Ge4H6Cl10Si4 (P-1)

Ge4H6Cl10Si4 was derived from C4H6Cl10Si4 (P-1) by replacing C by Ge.

How was it computed?
We optimised the atoms and lattice with plane-wave HSE06+D3 in VASP, keeping the symmetry. We then ran GLLB-SC (GPAW) on the result. For comparison we relaxed it with r2SCAN+D3(BJ) (our DFT code).

Computing times, on virtual CPUs of a shared AMD EPYC server
Method | k-points | One run
HSE06+D3 (VASP) | 3×2×2 | not given
r2SCAN+D3(BJ) (our DFT code) | 3×2×2 | 70 s on 1 CPU
GLLB-SC (GPAW) | 3×2×2 | not given
HLE17 (VASP) | 3×2×2 | not given
HSEsol (VASP) | 2×1×1 | not given
One run is the wall time to compute the 24-atom cell from scratch, at fixed geometry with those k-points, plus any analysis of its bands, orbitals and charges, which differs between methods. Semilocal runs correct the energies, forces and stresses of HSE06+D3 (VASP) for a coarse k-mesh, and a single run's time leaves them out.

An atom moved by 1.0 Å as the cell relaxed, so its bonds may not be those that it was built with. The cell's proportions changed by 31% as it relaxed. HSE06+D3 (VASP): In tests on layered crystals, this functional mostly had a layer's own lattice within 1%, but put the layers 2 to 3% too far apart. The HSE06+D3 k-mesh is coarse, which can put its gap about 0.05 eV off.

Where are the atoms?
The crystal is triclinic, P-1 (No. 2), with a = 6.417 Å, b = 9.106 Å, c = 10.237 Å, α = 88.5°, β = 86.1°, γ = 84.7°. Its sites are H 2i (0.424, 0.373, 0.5655), 2i (0.110, 0.108, 0.4029), 2i (0.214, 0.774, 0.4796); Ge 2i (0.207, 0.341, 0.6243), 2i (0.002, 0.252, 0.4576); Si 2i (0.027, 0.562, 0.7089), 2i (0.246, 0.150, 0.7841); Cl 2i (0.273, 0.485, 0.2319), 2i (0.835, 0.368, 0.1326), 2i (0.620, 0.792, 0.0533), 2i (0.043, 0.915, 0.1628), 2i (0.573, 0.025, 0.2966).

What is known of its stability?
At 0 K, rVV10 in our DFT code finds no imaginary vibration at the zone centre.

What does the calculation predict?
Property | HSE06+D3 | r2SCAN+D3(BJ) | GLLB-SC
Band gap (eV) | 4.99 | 4.22 | 6.08
Formation energy (eV/atom) | n/a | −0.704 | n/a
Volume per atom (Å³) | 24.75 | 22.87 | n/a

In HSE06+D3 the valence edge is mainly Ge p and Cl p.